Relaxed structures: Ta3W2Mo

Films of Ta3W2Mo with (110) faces were cut to different thicknesses. Each has the bulk's composition, and bare surfaces. The in-plane lattice was held at the bulk's, and all atoms relaxed.

The (110) surface of Ta3W2Mo (P4/mmm), 4.5 Å film, relaxed in r2SCAN (VASP):
12
Lattice="9.6829 0 0 0 4.5623 0 0 0 15.2659" pbc="T T F"
Ta 0 2.281 6.544
W 1.607 0 6.595
Mo 4.841 0 6.575
W 8.076 0 6.595
Ta 3.23 2.281 6.574
Ta 6.453 2.281 6.574
Ta 0 0 8.722
Ta 3.23 0 8.692
Ta 6.453 0 8.692
W 1.607 2.281 8.671
Mo 4.841 2.281 8.691
W 8.076 2.281 8.671

The (110) surface of Ta3W2Mo (P4/mmm), 4.5 Å film, relaxed in PBEsol (VASP):
12
Lattice="9.6194 0 0 0 4.5318 0 0 0 15.2659" pbc="T T F"
Ta 0 2.266 6.547
W 1.599 0 6.603
Mo 4.81 0 6.595
W 8.02 0 6.603
Ta 3.21 2.266 6.572
Ta 6.41 2.266 6.572
Ta 0 0 8.719
Ta 3.21 0 8.694
Ta 6.41 0 8.694
W 1.599 2.266 8.663
Mo 4.81 2.266 8.671
W 8.02 2.266 8.663

The (110) surface of Ta3W2Mo (P4/mmm), 6.8 Å film, relaxed in r2SCAN (VASP):
18
Lattice="9.6829 0 0 0 4.5623 0 0 0 17.5318" pbc="T T F"
W 1.608 0 6.531
Mo 4.841 0 6.501
W 8.075 0 6.531
Ta 0 2.281 6.504
Ta 3.222 2.281 6.527
Ta 6.461 2.281 6.527
Ta 0 0 8.766
Ta 3.238 0 8.766
Ta 6.445 0 8.766
W 1.616 2.281 8.766
Mo 4.841 2.281 8.766
W 8.067 2.281 8.766
W 1.608 0 11.001
Mo 4.841 0 11.031
W 8.075 0 11.001
Ta 0 2.281 11.027
Ta 3.222 2.281 11.004
Ta 6.461 2.281 11.004

The (110) surface of Ta3W2Mo (P4/mmm), 6.8 Å film, relaxed in PBEsol (VASP):
18
Lattice="9.6194 0 0 0 4.5318 0 0 0 17.5318" pbc="T T F"
Mo 4.81 0 6.53
Ta 0 2.266 6.516
Ta 3.205 2.266 6.536
Ta 6.414 2.266 6.536
W 1.601 0 6.552
W 8.019 0 6.552
Ta 0 0 8.766
Ta 3.218 0 8.766
Ta 6.401 0 8.766
W 1.604 2.266 8.766
Mo 4.81 2.266 8.766
W 8.015 2.266 8.766
W 1.601 0 10.98
Mo 4.81 0 11.002
W 8.019 0 10.98
Ta 0 2.266 11.016
Ta 3.205 2.266 10.996
Ta 6.414 2.266 10.996

The (110) surface of Ta3W2Mo (P4/mmm), 9.1 Å film, relaxed in r2SCAN (VASP):
24
Lattice="9.6829 0 0 0 4.5623 0 0 0 19.7977" pbc="T T F"
W 1.611 0 6.539
Mo 4.841 0 6.495
W 8.072 0 6.539
Ta 0 2.281 6.517
Ta 3.225 2.281 6.542
Ta 6.458 2.281 6.542
Ta 3.239 0 8.748
Ta 6.443 0 8.748
W 1.615 2.281 8.749
Mo 4.841 2.281 8.744
W 8.068 2.281 8.749
Ta 0 0 8.75
W 1.615 0 11.049
W 8.068 0 11.049
Ta 0 2.281 11.047
Mo 4.841 0 11.053
Ta 3.239 2.281 11.05
Ta 6.443 2.281 11.05
Ta 0 0 13.281
Ta 3.225 0 13.255
Ta 6.458 0 13.255
W 1.611 2.281 13.259
Mo 4.841 2.281 13.303
W 8.072 2.281 13.259

The (110) surface of Ta3W2Mo (P4/mmm), 9.1 Å film, relaxed in PBEsol (VASP):
24
Lattice="9.6194 0 0 0 4.5318 0 0 0 19.7977" pbc="T T F"
Mo 4.81 0 6.535
Ta 0 2.266 6.533
W 1.602 0 6.568
W 8.018 0 6.568
Ta 3.207 2.266 6.555
Ta 6.412 2.266 6.555
Ta 0 0 8.758
Ta 3.22 0 8.756
Ta 6.4 0 8.756
W 1.605 2.266 8.756
Mo 4.81 2.266 8.752
W 8.014 2.266 8.756
W 1.605 0 11.042
Mo 4.81 0 11.046
W 8.014 0 11.042
Ta 0 2.266 11.04
Ta 3.22 2.266 11.042
Ta 6.4 2.266 11.042
Ta 3.207 0 13.242
Ta 6.412 0 13.242
W 1.602 2.266 13.23
W 8.018 2.266 13.23
Ta 0 0 13.265
Mo 4.81 2.266 13.263
